Relaxed structures from a DFT study of Rh on B's site in BN (P63/mmc)

They can include metastable forms and reference structures, such as a clean host or a free molecule. Learned potentials proposed many of the starting structures, and made any amorphous part.

A periodic cell (B47N48Rh, charge +1, net moment 1 μB), relaxed in HSE06:
96
Lattice="3.7508 -6.4965 6.5286 -7.5016 0 6.5286 -5.001 -8.662 0" pbc="T T T"
B -2.501 -2.895 1.53
N -2.512 -1.46 1.458
B -1.266 -0.761 1.49
B -3.728 -9.423 1.648
B -1.242 -5.052 1.643
N -3.75 -3.601 1.568
N -1.249 -3.611 1.587
B 0.004 -2.898 1.596
N -0.001 -1.45 1.597
B -2.466 -7.212 1.714
N -2.495 -5.77 1.716
B -3.734 -5.032 1.703
N -3.645 -8.01 1.847
N -5.014 -5.646 1.852
Rh -5.139 -7.299 2.716
B -3.747 -12.273 4.886
N -2.498 -11.551 4.895
N -4.999 -11.548 4.899
B -7.509 -10.109 4.897
B -4.996 -10.115 4.94
B -2.49 -10.113 4.918
N -8.751 -9.382 4.877
N -6.249 -9.382 4.934
N -1.247 -9.385 4.894
B -8.762 -7.942 4.898
B -1.239 -7.944 4.906
N -7.5 -7.216 4.94
N -4.993 -7.213 4.941
N 0.002 -7.218 4.868
B -7.509 -5.765 4.945
B -2.492 -5.769 4.944
B 0.003 -5.775 4.875
N 1.251 -5.052 4.87
N -1.248 -5.05 4.895
B -6.254 -3.598 4.914
B -3.752 -3.599 4.917
B -1.25 -3.607 4.893
N -5.002 -2.885 4.895
N -2.501 -2.884 4.89
B -5.005 -1.441 4.873
N -3.747 -9.386 4.961
B -6.277 -7.954 5.003
B -3.715 -7.955 4.994
N -2.493 -7.216 4.96
B -4.997 -5.736 4.997
N -6.252 -5.048 4.965
N -3.746 -5.046 4.966
N -2.597 -14.486 8.027
B -3.801 -13.702 8.03
B -0.008 -7.218 8.015
N -0.027 -5.772 8.004
N -6.256 -12.268 8.113
N -3.763 -12.263 8.141
B -7.502 -11.546 8.127
B -5.015 -11.538 8.13
N -9.985 -10.125 8.101
N -7.499 -10.104 8.13
N -5.004 -10.097 8.133
N -2.511 -10.078 8.1
B -8.743 -9.386 8.127
B -6.252 -9.381 8.137
B -3.76 -9.367 8.114
B -1.251 -9.374 8.091
N -8.733 -7.941 8.137
N -6.244 -7.937 8.129
N -3.752 -7.928 8.114
N -1.251 -7.936 8.069
B -7.489 -7.216 8.144
B -4.999 -7.211 8.142
B -2.5 -7.214 8.103
N -5.002 -5.772 8.14
N -2.507 -5.774 8.112
B -3.751 -5.053 8.134
B -1.269 -5.047 8.078
N -6.248 -3.611 8.141
N -3.745 -3.614 8.127
B -4.991 -2.9 8.119
B -2.527 -11.507 8.186
N -7.497 -5.775 8.159
B -6.249 -5.052 8.152
B -7.505 -14.437 11.398
N -8.751 -13.716 11.393
N -6.251 -13.716 11.41
B -8.749 -12.275 11.41
B -6.254 -12.272 11.415
N -7.5 -11.551 11.408
N -5.001 -11.549 11.43
B -7.498 -10.109 11.403
B -5.002 -10.103 11.407
N -6.25 -9.384 11.388
N -3.751 -9.382 11.408
B -6.249 -7.941 11.384
B -3.751 -7.938 11.389
N -5 -7.218 11.382
N -2.5 -7.218 11.392
B -4.999 -5.775 11.391

A periodic cell (B47N48Rh), relaxed in HSE06:
96
Lattice="3.7508 -6.4965 6.5286 -7.5016 0 6.5286 -5.001 -8.662 0" pbc="T T T"
B -1.265 -0.738 1.372
B -2.506 -2.897 1.537
N -3.753 -3.606 1.612
N -1.252 -3.613 1.599
B -0.002 -2.885 1.592
N -0.002 -1.443 1.566
B -3.728 -9.4 1.681
B -1.257 -5.056 1.687
B -2.497 -7.227 1.819
N -2.503 -5.775 1.81
B -3.76 -5.046 1.809
N -3.663 -8.02 1.98
N -5.028 -5.657 1.986
Rh -5.292 -7.391 2.756
N 1.249 -5.053 4.842
B -3.748 -12.274 4.872
N -2.499 -11.552 4.887
N -4.999 -11.546 4.886
B -7.503 -10.102 4.873
B -4.99 -10.109 4.933
B -2.494 -10.112 4.925
N -8.749 -9.38 4.856
N -6.242 -9.376 4.907
N -1.248 -9.387 4.901
B -8.755 -7.939 4.875
B -1.242 -7.944 4.91
N -7.493 -7.213 4.916
N 0.002 -7.219 4.858
B -7.502 -5.763 4.945
B 0.002 -5.775 4.861
N -1.248 -5.048 4.89
B -6.253 -3.602 4.921
B -3.749 -3.598 4.918
B -1.249 -3.606 4.882
N -5.001 -2.883 4.898
N -2.497 -2.878 4.879
B -5.004 -1.44 4.865
N -3.744 -9.384 4.979
B -6.25 -7.938 4.984
B -3.72 -7.944 5.014
N -4.976 -7.202 5.041
N -2.487 -7.214 4.978
B -2.493 -5.769 4.951
B -4.99 -5.744 5.021
N -6.249 -5.046 4.987
N -3.741 -5.039 4.985
N -2.57 -14.477 7.776
B -3.77 -13.718 7.907
N 1.238 -7.959 7.937
N -0.02 -5.772 7.944
B -0.004 -7.218 7.972
N -6.247 -12.265 8.091
N -3.749 -12.271 8.103
B -7.494 -11.544 8.116
B -4.993 -11.546 8.111
N -9.982 -10.119 8.105
N -7.49 -10.102 8.132
N -4.996 -10.1 8.135
N -2.506 -10.078 8.11
B -8.74 -9.382 8.144
B -6.243 -9.378 8.142
B -3.751 -9.368 8.117
B -1.247 -9.375 8.11
N -6.245 -7.933 8.143
N -3.75 -7.926 8.126
N -1.251 -7.932 8.067
B -4.998 -7.207 8.148
B -2.497 -7.21 8.101
N -5 -5.766 8.148
N -2.501 -5.768 8.107
B -3.748 -5.048 8.132
B -1.256 -5.046 8.051
N -6.249 -3.605 8.145
N -3.741 -3.608 8.12
B -4.991 -2.891 8.116
B -2.504 -11.517 8.218
N -8.741 -7.94 8.181
B -7.498 -7.215 8.171
N -7.501 -5.771 8.185
B -6.252 -5.045 8.162
B -7.505 -14.437 11.381
N -8.751 -13.718 11.363
N -6.249 -13.717 11.394
B -8.752 -12.278 11.398
B -6.254 -12.274 11.41
N -7.502 -11.554 11.404
N -5.001 -11.551 11.429
B -7.501 -10.111 11.406
B -5.003 -10.106 11.407
N -6.252 -9.387 11.384
N -3.752 -9.384 11.405
B -6.251 -7.943 11.373
B -3.753 -7.94 11.377
N -5.002 -7.221 11.357
N -2.501 -7.219 11.379
B -5 -5.776 11.378

A periodic cell (B47N48Rh, charge -1, net moment 1 μB), relaxed in HSE06:
96
Lattice="3.7508 -6.4965 6.5286 -7.5016 0 6.5286 -5.001 -8.662 0" pbc="T T T"
N -3.672 -8.009 1.235
N -2.499 -5.782 1.499
B -1.257 -5.064 1.539
N -3.745 -3.577 1.466
B -2.499 -2.881 1.497
N -2.507 -1.449 1.539
B -3.763 -5.022 1.579
N -1.251 -3.618 1.551
B 0 -2.894 1.572
N 0.003 -1.464 1.582
B -1.258 -0.739 1.722
N -4.982 -5.631 1.845
N -6.323 -8.042 2.094
Rh -4.619 -7.384 2.842
B -1.256 -7.94 4.829
N -2.513 -7.214 4.82
N -0.005 -7.217 4.841
B -3.75 -12.274 4.929
N -2.501 -11.553 4.915
B -7.503 -10.104 4.935
B -2.504 -10.111 4.922
N -8.752 -9.381 4.888
N -1.255 -9.382 4.852
B -3.771 -7.956 4.874
B -8.759 -7.936 4.904
B -7.506 -5.768 4.927
B -5.013 -5.758 4.942
B -2.505 -5.769 4.882
B 0 -5.774 4.875
N -1.253 -5.054 4.89
N 1.249 -5.054 4.894
N -6.259 -5.04 4.938
N -3.753 -5.045 4.934
B -6.254 -3.601 4.885
B -3.752 -3.605 4.901
B -1.252 -3.611 4.924
N -5 -2.883 4.872
N -2.5 -2.886 4.911
B -5.002 -1.44 4.862
N -5.003 -11.556 4.96
B -5.004 -10.114 4.998
N -6.255 -9.388 5.013
N -3.754 -9.401 4.988
B -6.276 -7.944 4.996
N -7.513 -7.212 4.963
N -5.027 -7.207 5.03
B -9.988 -7.242 7.896
N -9.979 -10.141 8.044
B -11.231 -9.403 7.978
N -8.723 -7.956 7.992
N -7.491 -10.119 8.137
N -2.509 -10.074 8.121
B -8.742 -9.4 8.051
B -3.75 -9.375 8.143
B -1.251 -9.371 8.061
N -6.241 -7.95 8.136
N -3.753 -7.932 8.131
N -1.253 -7.927 8.077
B -7.49 -7.229 8.078
B -4.998 -7.219 8.142
B -2.499 -7.215 8.118
B 0.004 -7.216 8.114
N -7.499 -5.785 8.095
N -5.001 -5.778 8.141
N -2.496 -5.776 8.136
B -6.254 -5.059 8.12
B -3.745 -5.062 8.146
N -6.247 -3.622 8.113
N -3.739 -3.624 8.148
B -4.99 -2.907 8.111
N -6.241 -12.278 8.204
B -7.49 -11.56 8.164
B -4.979 -11.563 8.248
N -4.994 -10.112 8.187
B -6.242 -9.396 8.152
N 0.005 -5.777 8.193
B -1.238 -5.058 8.175
B -2.477 -11.522 8.291
B -3.724 -13.734 8.399
N -3.736 -12.274 8.36
B -7.505 -14.433 11.408
N -8.753 -13.712 11.381
N -6.253 -13.709 11.395
B -8.752 -12.273 11.416
B -6.254 -12.267 11.406
N -7.503 -11.546 11.397
N -5.003 -11.543 11.417
B -7.503 -10.104 11.389
B -5.002 -10.101 11.396
N -6.252 -9.379 11.378
N -3.752 -9.377 11.39
B -6.252 -7.937 11.381
B -3.75 -7.934 11.383
N -5.002 -7.215 11.386
N -2.499 -7.216 11.371
B -4.998 -5.772 11.402

A periodic cell (B47N48Rh, charge -2), relaxed in HSE06:
96
Lattice="3.7508 -6.4965 6.5286 -7.5016 0 6.5286 -5.001 -8.662 0" pbc="T T T"
N -3.675 -8.022 1.261
N -2.504 -5.79 1.429
B -3.787 -5.042 1.369
B -3.722 -9.381 1.544
B -1.268 -5.07 1.549
N -3.739 -3.585 1.491
N -1.249 -3.619 1.605
B -2.495 -2.879 1.575
B 0 -2.884 1.652
N 0.01 -1.454 1.709
N -2.492 -1.442 1.652
B -1.239 -0.707 1.841
N -6.318 -7.993 2.176
Rh -4.711 -7.071 2.869
B -3.783 -7.959 4.696
B -5.028 -5.793 4.706
N -1.252 -9.383 4.846
B -1.258 -7.936 4.841
N -2.497 -7.216 4.804
B -2.501 -5.777 4.848
N -3.745 -5.051 4.817
B -3.747 -12.275 4.928
N -5.001 -11.56 4.949
N -2.501 -11.556 4.894
B -7.501 -10.109 4.938
B -4.996 -10.115 4.942
B -2.509 -10.113 4.874
N -8.751 -9.383 4.915
N -3.753 -9.413 4.889
B -8.755 -7.936 4.925
N 0.002 -7.217 4.888
B -7.507 -5.764 4.91
B 0.003 -5.775 4.913
N -1.247 -5.055 4.911
N 1.254 -5.057 4.927
N -6.273 -5.039 4.873
B -6.257 -3.611 4.871
B -3.75 -3.619 4.857
B -1.249 -3.613 4.927
N -5.001 -2.887 4.861
N -2.499 -2.89 4.913
B -5.001 -1.446 4.887
N -6.254 -9.393 4.984
B -6.269 -7.949 4.962
N -7.511 -7.213 4.961
N -5.018 -7.226 4.993
N -1.268 -12.182 7.798
B -10.005 -7.273 7.909
B -2.466 -11.541 8.066
N -9.976 -10.145 8.146
N -2.506 -10.08 8.122
B -8.74 -9.404 8.12
B -1.246 -9.38 8.084
N -8.72 -7.961 8.057
N -1.245 -7.935 8.13
B -7.493 -7.234 8.114
B -2.494 -7.224 8.141
N -7.503 -5.787 8.122
N -2.494 -5.783 8.144
B -6.256 -5.062 8.143
N -6.24 -12.282 8.195
N -3.737 -12.275 8.247
B -7.488 -11.567 8.177
B -4.975 -11.566 8.207
N -7.486 -10.125 8.165
N -4.993 -10.113 8.176
B -6.239 -9.398 8.164
B -3.744 -9.38 8.157
N -6.239 -7.951 8.157
N -3.749 -7.937 8.159
B -4.995 -7.224 8.155
B 0.012 -7.219 8.176
N -5 -5.783 8.153
N 0.006 -5.779 8.204
B -3.745 -5.068 8.152
B -1.237 -5.063 8.172
N -6.248 -3.623 8.159
N -3.739 -3.631 8.164
B -4.99 -2.908 8.167
B -3.72 -13.728 8.38
N -8.75 -13.716 11.412
N -6.252 -13.71 11.422
B -6.256 -12.267 11.424
N -7.503 -11.546 11.403
N -5.009 -11.541 11.426
B -7.507 -10.103 11.398
B -5.003 -10.1 11.419
N -6.253 -9.379 11.406
N -3.754 -9.377 11.422
B -6.25 -7.936 11.426
B -3.748 -7.936 11.431
N -4.999 -7.215 11.44
N -2.498 -7.219 11.414
B -4.993 -5.771 11.448
B -7.503 -14.435 11.459
B -8.753 -12.276 11.452

A periodic cell (B47N48Rh, charge -3, net moment 1 μB), relaxed in HSE06:
96
Lattice="3.7508 -6.4965 6.5286 -7.5016 0 6.5286 -5.001 -8.662 0" pbc="T T T"
N -6.356 -7.978 1.522
N -3.748 -3.618 1.587
B -2.511 -2.906 1.613
B 0.001 -2.887 1.627
N -2.513 -1.469 1.624
N 0.009 -1.455 1.597
B -1.259 -0.704 1.586
B -3.715 -9.388 1.682
B -1.253 -5.072 1.735
N -1.245 -3.623 1.653
N -3.63 -8.012 1.756
B -2.463 -7.265 1.814
N -2.471 -5.792 1.892
B -3.783 -5.069 1.878
N -4.997 -5.559 2.557
B -4.981 -5.777 4.154
N -4.978 -7.237 4.601
B -6.206 -7.936 4.733
B -3.745 -7.935 4.718
N -3.709 -5.053 4.667
N -6.237 -5.049 4.672
N -3.731 -9.382 4.841
N -7.473 -7.221 4.796
N -2.473 -7.221 4.794
B -7.462 -5.766 4.781
B -2.485 -5.77 4.78
B -6.224 -3.634 4.788
B -3.718 -3.636 4.786
N -4.97 -2.893 4.801
N -4.979 -11.548 4.9
B -7.47 -10.11 4.883
B -4.974 -10.103 4.859
B -2.485 -10.107 4.912
N -8.722 -9.387 4.898
N -6.227 -9.388 4.856
N -1.223 -9.38 4.928
B -8.717 -7.935 4.891
B -1.23 -7.941 4.883
N 0.031 -7.216 4.926
B 0.032 -5.77 4.942
N -1.219 -5.054 4.909
B -1.221 -3.612 4.899
N -2.471 -2.892 4.893
B -4.968 -1.457 4.891
B -3.718 -12.256 4.952
N -2.495 -11.53 4.96
N 1.281 -5.049 4.983
B -1.249 -12.228 5.381
Rh -1.159 -13.138 7.316
N -2.494 -10.128 8.05
B -3.727 -9.423 8.091
B -1.253 -9.41 8.081
N -3.745 -7.965 8.093
N -1.259 -7.96 8.097
B -4.985 -7.242 8.124
B -2.501 -7.243 8.107
N -5.001 -5.797 8.148
B -3.755 -5.079 8.148
B -3.779 -13.749 8.224
N -6.253 -12.298 8.212
B -7.491 -11.577 8.194
B -4.981 -11.583 8.248
N -9.966 -10.153 8.217
N -7.479 -10.135 8.197
N -4.991 -10.131 8.169
B -8.728 -9.411 8.228
B -6.229 -9.412 8.173
N -6.226 -7.964 8.16
B -7.47 -7.241 8.211
B -0.009 -7.242 8.158
N -7.489 -5.794 8.201
N -2.516 -5.8 8.153
N -0.047 -5.805 8.235
B -6.25 -5.068 8.162
B -1.268 -5.08 8.207
N -6.244 -3.627 8.167
N -3.74 -3.642 8.173
B -4.985 -2.915 8.188
N -3.766 -12.298 8.339
B -2.42 -11.62 8.259
N -8.691 -7.97 8.271
N -4.97 -11.544 11.436
B -4.97 -10.106 11.439
N -6.218 -9.377 11.447
N -3.719 -9.384 11.428
N -6.217 -13.711 11.509
B -6.228 -12.254 11.514
B -7.471 -10.11 11.497
B -6.221 -7.938 11.467
B -3.717 -7.946 11.485
N -4.968 -7.217 11.498
N -2.466 -7.223 11.486
B -7.462 -14.44 11.588
N -7.462 -11.533 11.573
B -4.974 -5.774 11.596
N -8.717 -13.725 11.701

A periodic cell (B47N48Rh, charge -4), relaxed in HSE06:
96
Lattice="3.7508 -6.4965 6.5286 -7.5016 0 6.5286 -5.001 -8.662 0" pbc="T T T"
N -3.752 -3.629 1.496
N -1.24 -3.621 1.642
B -2.525 -2.924 1.586
B 0 -2.878 1.632
N -2.529 -1.488 1.639
N 0.009 -1.45 1.624
B -3.711 -9.371 1.668
N -6.376 -8.007 1.699
N -3.607 -8.001 1.696
B -3.808 -5.131 1.699
B -1.245 -5.072 1.728
B -1.28 -0.716 1.66
B -2.444 -7.255 1.77
N -2.445 -5.795 1.856
N -4.993 -5.539 2.548
B -4.979 -5.771 4.108
N -4.979 -7.238 4.571
N -3.707 -5.052 4.649
B -6.207 -7.937 4.707
B -3.748 -7.939 4.688
N -6.237 -5.049 4.663
N -3.733 -9.385 4.826
N -7.475 -7.221 4.797
N -2.475 -7.223 4.771
B -7.461 -5.765 4.771
B -2.485 -5.772 4.754
B -6.224 -3.636 4.783
B -3.717 -3.639 4.77
N -4.97 -2.894 4.794
N -4.976 -11.552 4.909
B -7.471 -10.112 4.881
B -4.975 -10.107 4.853
B -2.485 -10.115 4.908
N -8.723 -9.388 4.905
N -6.228 -9.39 4.851
N -1.224 -9.38 4.907
B -8.72 -7.933 4.902
B -1.233 -7.944 4.867
N 0.029 -7.218 4.927
N -1.219 -5.057 4.908
B -1.22 -3.615 4.899
N -2.47 -2.894 4.886
B -4.97 -1.458 4.899
B -3.708 -12.256 4.981
N -2.487 -11.531 4.993
B 0.033 -5.771 4.953
N 1.279 -5.051 5.018
B 2.533 -5.77 5.13
B -1.222 -12.214 5.483
Rh -1.244 -13.087 7.361
N -2.502 -10.124 8.023
B -1.25 -9.42 8.029
B -3.723 -9.421 8.085
N -3.744 -7.961 8.087
N -1.265 -7.963 8.081
B -4.979 -7.235 8.121
B -2.5 -7.242 8.098
N -4.993 -5.79 8.146
N -2.518 -5.798 8.148
B -3.751 -5.07 8.144
N -6.259 -12.297 8.218
B -7.489 -11.574 8.193
B -2.431 -11.63 8.233
N -9.959 -10.145 8.205
N -7.471 -10.132 8.188
N -4.989 -10.129 8.171
B -8.718 -9.407 8.217
B -6.22 -9.409 8.169
N -6.215 -7.96 8.154
B -7.457 -7.234 8.207
B -0.016 -7.249 8.168
N -7.471 -5.789 8.203
B -6.241 -5.06 8.162
B -1.273 -5.078 8.214
N -6.239 -3.62 8.166
N -3.739 -3.634 8.166
B -4.984 -2.905 8.185
B -3.788 -13.762 8.308
B -4.985 -11.586 8.271
N -8.67 -7.969 8.258
N -0.062 -5.81 8.261
N -3.787 -12.3 8.396
N -4.969 -11.544 11.432
B -4.969 -10.106 11.436
N -6.215 -9.375 11.432
N -3.718 -9.383 11.433
N -6.217 -13.711 11.528
B -6.231 -12.251 11.509
N -7.456 -11.528 11.536
B -7.469 -10.113 11.471
B -6.22 -7.939 11.478
B -3.718 -7.945 11.511
N -4.969 -7.219 11.538
N -2.465 -7.223 11.514
B -7.465 -14.435 11.642
N -8.717 -13.728 11.763

A periodic cell (B47N48Rh, charge +2), relaxed in DD-RSH-CAM:
96
Lattice="3.7508 -6.4965 6.5286 -7.5016 0 6.5286 -5.001 -8.662 0" pbc="T T T"
N -2.516 -1.456 1.548
B -3.726 -9.447 1.648
B -2.435 -7.208 1.647
B -3.714 -5.01 1.633
B -1.235 -5.048 1.613
N -3.75 -3.591 1.551
N -1.249 -3.61 1.593
B -2.497 -2.891 1.552
B 0.005 -2.904 1.614
B -1.27 -0.778 1.627
N -6.367 -8.001 1.744
N -2.495 -5.772 1.654
N 0 -1.45 1.653
N -3.635 -8.008 1.767
N -5.007 -5.642 1.755
Rh -5.009 -7.221 2.678
N -5.001 -7.219 4.73
B -3.747 -12.274 4.899
N -2.497 -11.552 4.905
N -5.001 -11.549 4.907
B -7.516 -10.112 4.912
B -5.001 -10.119 4.922
B -2.485 -10.118 4.908
N -8.754 -9.383 4.898
N -6.254 -9.386 4.918
N -3.747 -9.388 4.916
N -1.246 -9.386 4.892
B -6.302 -7.968 4.921
B -3.7 -7.969 4.918
B -8.769 -7.944 4.909
B -1.232 -7.947 4.9
N -7.505 -7.218 4.917
N -2.495 -7.219 4.912
N 0.003 -7.219 4.886
B -7.514 -5.767 4.918
B -2.49 -5.768 4.918
B 0.004 -5.776 4.893
B -5.002 -5.716 4.917
N -1.251 -5.052 4.901
N 1.25 -5.052 4.896
N -6.253 -5.049 4.913
N -3.751 -5.049 4.915
B -6.256 -3.592 4.903
B -3.752 -3.594 4.91
B -1.252 -3.608 4.906
N -5.002 -2.885 4.894
N -2.502 -2.885 4.903
B -5.007 -1.44 4.891
N -6.258 -12.27 8.135
B -7.505 -11.551 8.133
B -5.023 -11.538 8.148
N -9.984 -10.128 8.114
N -7.498 -10.108 8.129
N -5.006 -10.1 8.127
N -2.515 -10.078 8.094
B -8.737 -9.394 8.118
B -6.253 -9.382 8.126
B -3.768 -9.364 8.106
B -1.256 -9.369 8.085
N -8.725 -7.946 8.11
N -6.245 -7.94 8.108
N -3.758 -7.929 8.095
N -1.259 -7.935 8.087
B -7.482 -7.215 8.118
B -5.003 -7.211 8.124
B -2.509 -7.212 8.102
B -0.016 -7.221 8.083
N -7.499 -5.774 8.132
N -5.006 -5.773 8.12
N -2.513 -5.775 8.112
N -0.031 -5.776 8.096
B -6.25 -5.053 8.136
B -3.756 -5.054 8.128
B -1.277 -5.048 8.112
N -6.25 -3.612 8.139
N -3.748 -3.616 8.129
B -4.992 -2.908 8.126
B -3.821 -13.7 8.164
N -3.764 -12.264 8.188
B -2.548 -11.497 8.168
B -7.507 -14.437 11.418
N -8.752 -13.715 11.426
N -6.254 -13.716 11.431
B -8.748 -12.276 11.422
B -6.254 -12.273 11.423
N -7.499 -11.551 11.422
N -5 -11.549 11.428
B -7.495 -10.109 11.413
B -5 -10.102 11.415
N -6.248 -9.385 11.406
N -3.75 -9.38 11.416
B -6.247 -7.942 11.407
B -3.753 -7.935 11.409
N -5.001 -7.217 11.412
N -2.501 -7.218 11.417
B -5 -5.775 11.416

A periodic cell (B47N48Rh, charge +1, net moment 1 μB), relaxed in DD-RSH-CAM:
96
Lattice="3.7508 -6.4965 6.5286 -7.5016 0 6.5286 -5.001 -8.662 0" pbc="T T T"
N -6.356 -7.998 1.544
B -2.501 -2.894 1.54
N -2.518 -1.46 1.49
B -1.272 -0.767 1.522
B -3.723 -9.428 1.635
B -1.243 -5.051 1.632
N -3.751 -3.594 1.56
N -1.249 -3.611 1.592
B 0.002 -2.897 1.603
N 0 -1.449 1.61
B -2.457 -7.215 1.678
N -2.495 -5.773 1.685
B -3.729 -5.024 1.665
N -3.638 -8.011 1.788
N -5.008 -5.643 1.786
Rh -5.088 -7.271 2.671
B -3.749 -12.274 4.893
N -2.499 -11.552 4.897
N -5.001 -11.547 4.906
B -7.51 -10.108 4.91
B -4.997 -10.113 4.939
B -2.49 -10.114 4.915
N -8.752 -9.382 4.892
N -6.25 -9.382 4.938
N -3.746 -9.386 4.948
N -1.248 -9.385 4.896
B -8.763 -7.943 4.906
B -1.238 -7.944 4.908
N -7.501 -7.217 4.938
N -4.995 -7.214 4.912
N -2.494 -7.218 4.948
N 0.003 -7.218 4.881
B -7.508 -5.767 4.939
B -2.493 -5.77 4.939
B 0.002 -5.775 4.887
N -1.25 -5.051 4.903
N 1.25 -5.053 4.882
N -6.251 -5.048 4.949
B -6.254 -3.597 4.913
B -3.751 -3.598 4.919
B -1.25 -3.608 4.903
N -5.001 -2.885 4.9
N -2.5 -2.884 4.902
B -5.006 -1.441 4.886
B -6.279 -7.955 4.99
B -3.715 -7.956 4.981
B -4.998 -5.736 4.983
N -3.748 -5.047 4.953
B -0.014 -7.219 8.038
N -0.031 -5.774 8.034
B -3.805 -13.707 8.059
N -6.255 -12.267 8.12
N -3.759 -12.266 8.147
B -7.503 -11.549 8.129
B -5.011 -11.542 8.134
N -9.981 -10.127 8.103
N -7.493 -10.108 8.131
N -5.004 -10.101 8.131
N -2.514 -10.077 8.093
B -8.736 -9.391 8.123
B -6.249 -9.38 8.135
B -3.763 -9.367 8.111
B -1.255 -9.37 8.088
N -8.727 -7.945 8.125
N -6.246 -7.937 8.126
N -3.757 -7.93 8.111
N -1.259 -7.932 8.077
B -7.488 -7.215 8.137
B -5.002 -7.211 8.137
B -2.508 -7.21 8.104
N -5.003 -5.771 8.134
N -2.51 -5.771 8.111
B -6.25 -5.052 8.147
B -3.754 -5.052 8.132
B -1.271 -5.046 8.089
N -6.25 -3.612 8.14
N -3.748 -3.614 8.127
B -4.993 -2.902 8.12
B -2.527 -11.504 8.164
N -7.498 -5.773 8.151
B -7.506 -14.436 11.406
N -8.752 -13.716 11.398
N -6.252 -13.715 11.418
B -8.75 -12.276 11.412
B -6.253 -12.272 11.419
N -7.5 -11.552 11.412
N -5 -11.55 11.431
B -7.498 -10.11 11.41
B -5.002 -10.104 11.415
N -6.25 -9.385 11.4
N -3.751 -9.382 11.415
B -6.248 -7.942 11.399
B -3.752 -7.938 11.402
N -5.001 -7.218 11.397
N -2.501 -7.218 11.404
B -4.999 -5.775 11.403

A periodic cell (B47N48Rh), relaxed in DD-RSH-CAM:
96
Lattice="3.7508 -6.4965 6.5286 -7.5016 0 6.5286 -5.001 -8.662 0" pbc="T T T"
B -1.272 -0.741 1.387
B -2.506 -2.894 1.538
N -3.752 -3.6 1.598
N -1.251 -3.61 1.598
B -0.001 -2.885 1.593
N -0.002 -1.442 1.566
B -3.721 -9.406 1.659
B -1.256 -5.053 1.675
B -2.483 -7.228 1.778
N -2.501 -5.775 1.777
B -3.756 -5.039 1.767
N -3.647 -8.021 1.918
N -5.023 -5.645 1.922
Rh -5.258 -7.369 2.699
B -3.748 -12.273 4.879
N -2.499 -11.551 4.888
N -4.999 -11.546 4.896
B -7.504 -10.103 4.895
B -4.992 -10.109 4.941
B -2.494 -10.111 4.922
N -8.749 -9.381 4.879
N -6.245 -9.376 4.931
N -1.248 -9.385 4.899
B -8.757 -7.941 4.895
B -1.242 -7.942 4.909
N -7.494 -7.215 4.936
N 0.002 -7.218 4.866
B -7.503 -5.765 4.948
B -2.493 -5.769 4.947
B 0.002 -5.774 4.871
N 1.25 -5.052 4.855
N -1.248 -5.048 4.894
B -6.253 -3.602 4.92
B -3.749 -3.6 4.921
B -1.249 -3.606 4.892
N -5.001 -2.884 4.902
N -2.498 -2.88 4.892
B -5.004 -1.441 4.879
N -3.745 -9.384 4.972
B -6.255 -7.94 5.009
B -3.722 -7.944 5.011
N -4.98 -7.205 5.028
N -2.49 -7.214 4.97
B -4.992 -5.746 5.016
N -6.25 -5.047 4.978
N -3.743 -5.042 4.977
N -2.59 -14.484 7.798
B -3.783 -13.72 7.919
N 1.234 -7.96 7.952
B -0.007 -7.219 7.984
N -0.031 -5.774 7.958
N -6.249 -12.268 8.097
N -3.752 -12.271 8.1
B -7.493 -11.546 8.12
B -4.997 -11.547 8.113
N -9.976 -10.125 8.103
N -7.489 -10.104 8.134
N -4.996 -10.1 8.134
N -2.51 -10.073 8.101
B -8.738 -9.384 8.14
B -6.243 -9.381 8.143
B -3.753 -9.365 8.114
B -1.25 -9.374 8.103
N -6.241 -7.936 8.142
N -3.752 -7.925 8.124
N -1.253 -7.933 8.069
B -4.998 -7.206 8.147
B -2.499 -7.211 8.102
N -5.003 -5.766 8.146
N -2.508 -5.771 8.109
B -3.751 -5.049 8.133
B -1.264 -5.048 8.058
N -6.248 -3.606 8.145
N -3.74 -3.611 8.124
B -4.989 -2.895 8.118
B -2.507 -11.511 8.193
N -8.729 -7.942 8.168
B -7.49 -7.215 8.165
N -7.501 -5.772 8.178
B -6.254 -5.046 8.16
B -7.505 -14.437 11.392
N -8.751 -13.716 11.373
N -6.249 -13.717 11.406
B -8.751 -12.277 11.402
B -6.253 -12.274 11.415
N -7.5 -11.553 11.407
N -5 -11.551 11.432
B -7.501 -10.11 11.408
B -5.003 -10.106 11.411
N -6.252 -9.387 11.391
N -3.752 -9.384 11.409
B -6.25 -7.942 11.384
B -3.752 -7.94 11.388
N -5.001 -7.221 11.371
N -2.501 -7.219 11.391
B -4.999 -5.775 11.392
